Relaxed structures: SiGe

One point defect at a time was put into SiGe: Ge vacancy (site 3 of 7); Si-on-Ge antisite (site 4 of 7). The perfect cell has 28 atoms. Its lattice was held, and the atoms relaxed.

A neutral Ge vacancy (site 3 of 7) in SiGe (P1), 28-atom cell, spin-polarized, relaxed in r2SCAN (VASP):
27
Lattice="6.4956 1.9607 0.0073 -0.002 7.8492 0.0031 -1.1683 -3.9196 11.7072" pbc="T T T"
Si 6.452 9.753 0.032
Ge 5.874 3.907 1.245
Ge 5.854 7.78 1.325
Si 3.513 3.838 1.776
Si 3.5 7.619 1.943
Si 2.928 1.849 2.921
Si 0.605 1.947 3.342
Si 2.904 5.594 3.287
Si 0.512 5.699 3.447
Ge 0.042 -0.061 4.546
Ge -0.253 3.772 4.73
Ge 4.127 2.095 4.988
Si 3.647 4.407 5.714
Si 3.514 0.221 6.351
Si 1.344 4.012 6.526
Si 1.222 0.019 6.662
Ge 0.722 2.076 7.839
Ge 0.678 -1.97 7.918
Ge 4.719 4.107 8.104
Ge 4.752 0.048 8.386
Si 4.189 2.104 9.525
Si 4.183 5.907 9.637
Ge 1.838 1.963 10.034
Ge 1.831 -2.007 10.122
Ge 1.181 0.004 11.358
Ge 1.187 3.839 11.463
Si 5.287 1.979 11.659

A neutral Ge vacancy (site 3 of 7) in SiGe (P1), 28-atom cell, spin-polarized, relaxed in PBEsol (GPAW):
27
Lattice="6.5132 1.9697 0.001 0.0038 7.8659 0.0004 -1.1844 -3.9329 11.7238" pbc="T T T"
Si 6.467 9.772 0.033
Ge 5.884 3.926 1.245
Ge 5.866 7.793 1.328
Si 3.512 3.867 1.792
Si 3.5 7.634 1.969
Si 2.933 1.871 2.939
Si 2.912 5.621 3.332
Si 0.602 1.958 3.359
Si 0.504 5.689 3.469
Ge 0.019 -0.066 4.555
Ge -0.309 3.767 4.777
Ge 4.119 2.111 5.033
Si 3.698 4.529 5.666
Si 3.542 0.104 6.282
Si 1.391 4.04 6.508
Si 1.238 0.001 6.663
Ge 0.751 2.09 7.817
Ge 0.663 -1.984 7.933
Ge 4.732 4.116 8.066
Ge 4.736 0.035 8.375
Si 4.195 2.12 9.507
Si 4.197 5.906 9.643
Ge 1.834 1.968 10.037
Ge 1.826 -2.024 10.142
Ge 1.176 0.005 11.371
Ge 1.183 3.844 11.493
Si 5.284 1.978 11.653

A neutral Si-on-Ge antisite (site 4 of 7) in SiGe (P1), 28-atom cell, relaxed in r2SCAN (VASP):
28
Lattice="6.4956 1.9607 0.0073 -0.002 7.8492 0.0031 -1.1683 -3.9196 11.7072" pbc="T T T"
Ge 5.883 3.922 1.266
Ge 5.88 7.849 1.258
Si 3.518 3.921 1.723
Si 3.516 7.854 1.721
Si 2.939 1.962 2.924
Si 2.936 5.888 2.916
Si 0.619 1.963 3.332
Si 0.615 5.891 3.32
Ge 0.037 -0.003 4.588
Ge 0.039 3.931 4.583
Ge 4.107 1.963 5.033
Ge 4.113 5.889 5.023
Si 3.533 -0.005 6.288
Si 3.525 3.931 6.287
Si 1.217 -0.024 6.687
Si 1.21 3.954 6.686
Si 0.627 -1.96 7.907
Ge 0.627 1.964 7.908
Ge 4.755 0.002 8.366
Ge 4.716 3.928 8.379
Si 4.174 1.958 9.643
Si 4.166 5.895 9.641
Ge 1.799 -1.955 10.012
Ge 1.815 1.962 10.049
Ge 1.17 -0.002 11.336
Ge 1.171 3.934 11.331
Si 5.296 -1.957 11.701
Si 5.297 1.965 11.708

A neutral Si-on-Ge antisite (site 4 of 7) in SiGe (P1), 28-atom cell, relaxed in PBEsol (GPAW):
28
Lattice="6.5132 1.9697 0.001 0.0038 7.8659 0.0004 -1.1844 -3.9329 11.7238" pbc="T T T"
Ge 5.896 3.934 1.261
Ge 5.895 7.87 1.25
Si 3.526 3.931 1.725
Si 3.527 7.872 1.721
Si 2.943 1.967 2.924
Si 2.943 5.902 2.912
Si 0.622 1.965 3.334
Si 0.62 5.902 3.319
Ge 0.032 -0.006 4.592
Ge 0.038 3.938 4.585
Ge 4.115 1.969 5.036
Ge 4.124 5.902 5.022
Si 3.535 -0.004 6.292
Si 3.529 3.941 6.29
Si 1.217 -0.027 6.695
Si 1.213 3.962 6.692
Si 0.622 -1.966 7.913
Ge 0.624 1.967 7.916
Ge 4.762 0.002 8.371
Ge 4.725 3.937 8.384
Si 4.173 5.908 9.648
Si 4.178 1.962 9.651
Ge 1.794 -1.961 10.023
Ge 1.813 1.964 10.062
Ge 1.162 -0.005 11.349
Ge 1.166 3.941 11.342
Si 5.296 -1.961 11.711
Si 5.3 1.968 11.716
